Relaxed structures: NaAcFeH6

In NaAcFeH6, every Na atom was replaced by Li or K. Each began in the structure of NaAcFeH6, and the atoms and the lattice relaxed within its symmetry.

NaAcFeH6 (P3m1), relaxed in mBEEF (VASP):
{"group": "P3m1", "cell": {"a": 4.934, "c": 4.475}, "sites": [["Ac", "1b", "1/3", "2/3", 0.4771], ["Fe", "1c", "2/3", "1/3", 0.1939], ["H", "3d", 0.3618, 0.1809, 0.4032], ["H", "3d", 0.5076, 0.0152, 0.9892], ["Na", "1a", 0, 0, 0.0049]]}

NaAcFeH6 (P3m1), relaxed in HSE06 (VASP):
{"group": "P3m1", "cell": {"a": 4.945, "c": 4.406}, "sites": [["Ac", "1b", "1/3", "2/3", 0.485], ["Fe", "1c", "2/3", "1/3", 0.1911], ["H", "3d", 0.3594, 0.1797, 0.4055], ["H", "3d", 0.5048, 0.0096, 0.9863], ["Na", "1a", 0, 0, 0.0013]]}

LiAcFeH6 (P3m1), relaxed in r2SCAN (VASP):
{"group": "P3m1", "cell": {"a": 4.766, "c": 4.529}, "sites": [["Ac", "1b", "1/3", "2/3", 0.5162], ["Fe", "1c", "2/3", "1/3", 0.1757], ["H", "3d", 0.3498, 0.1749, 0.377], ["H", "3d", 0.5052, 0.0104, 0.9832], ["Li", "1a", 0, 0, 0.0801]]}

LiAcFeH6 (P3m1), relaxed in mBEEF (VASP):
{"group": "P3m1", "cell": {"a": 4.76, "c": 4.526}, "sites": [["Ac", "1b", "1/3", "2/3", 0.5091], ["Fe", "1c", "2/3", "1/3", 0.1767], ["H", "3d", 0.3493, 0.1747, 0.379], ["H", "3d", 0.5056, 0.0112, 0.9802], ["Li", "1a", 0, 0, 0.0894]]}

KAcFeH6 (P3m1), relaxed in r2SCAN (VASP):
{"group": "P3m1", "cell": {"a": 5.093, "c": 4.549}, "sites": [["Ac", "1b", "1/3", "2/3", 0.4563], ["Fe", "1c", "2/3", "1/3", 0.2147], ["H", "3d", 0.3643, 0.1822, 0.4139], ["H", "3d", 0.5116, 0.0231, 0.0098], ["K", "1a", 0, 0, 0.9106]]}

KAcFeH6 (P3m1), relaxed in mBEEF (VASP) (doubtful: it relaxed to a cell whose proportions differ from the given one's by over 8%):
{"group": "P3m1", "cell": {"a": 5.106, "c": 5.165}, "sites": [["Ac", "1b", "1/3", "2/3", 0.3905], ["Fe", "1c", "2/3", "1/3", 0.2288], ["H", "3d", 0.3657, 0.1828, 0.4075], ["H", "3d", 0.5173, 0.0345, 0.0399], ["K", "1a", 0, 0, 0.8914]]}

KAcFeH6 (P3m1), relaxed in HSE06 (VASP):
{"group": "P3m1", "cell": {"a": 5.111, "c": 4.524}, "sites": [["Ac", "1b", "1/3", "2/3", 0.4514], ["Fe", "1c", "2/3", "1/3", 0.2132], ["H", "3d", 0.3622, 0.1811, 0.4167], ["H", "3d", 0.5085, 0.0171, 0.0076], ["K", "1a", 0, 0, 0.9153]]}
